TiNbAl6 (Cmme)

TiNbAl6 was modelled from TiAl3 (I4/mmm) by making a 2 + 2 superlattice of Ti and Nb (110) planes.

How was it computed?
The geometry is from r2SCAN (VASP, 450 eV cutoff) under symmetry constraints. Values from PBEsol (VASP) and the machine-learned potential PET-OMat-S follow a separate relaxation.

Computing times, on virtual CPUs of a shared Intel Xeon server
Method | k-points | One run
r2SCAN (VASP) | 7×7×3 | not given
r2SCAN (GPAW) | 7×7×3 | 3 min on 8 CPUs
PBEsol (VASP) | 7×7×3 | not given
SCAN (VASP) | 7×7×3 | not given
MS0 (VASP) | 7×7×3 | not given
PET-OMat-S | n/a | under 1 s on 1 CPU
One run is the wall time to compute the 16-atom cell from scratch, at fixed geometry with those k-points, plus any analysis of its bands, orbitals and charges, which differs between methods.

The density of states is a broadened average over interpolated bands, and can be 20% or more from the value at the Fermi level itself.

Where are the atoms?
data_TiNbAl6
_symmetry_space_group_name_H-M 'Cmme'
_symmetry_Int_Tables_number 67
_cell_length_a 5.409
_cell_length_b 8.575
_cell_length_c 10.817
_cell_angle_alpha 90
_cell_angle_beta 90
_cell_angle_gamma 90
loop_
_atom_site_label
_atom_site_fract_x
_atom_site_fract_y
_atom_site_fract_z
Al1 0 0.25 0.1269
Al2 0 0.25 0.6238
Al3 0.25 0 0
Al4 0.25 0 0.5
Al5 0.25 0 0.2506
Nb1 0 0.75 0.1245
Ti1 0 0.25 0.3759

What does the calculation predict?
Property | Method and value
Formation energy (eV/atom) | r2SCAN gives −0.463, PBEsol gives −0.421, PET-OMat-S gives −0.407
Volume per atom (Å³) | r2SCAN gives 15.68, PBEsol gives 15.62, PET-OMat-S gives 15.94
Bulk modulus (GPa) | PET-OMat-S gives 113
Density of states within 0.4 eV of E_F (states/eV per atom) | r2SCAN gives 0.29, PBEsol gives 0.31

It has no band gap in r2SCAN, and the states at the Fermi level are mainly Ti d and Nb d.

What is known of its stability?
At 0 K, PET-OMat-S finds no imaginary vibration in a supercell of 64 atoms.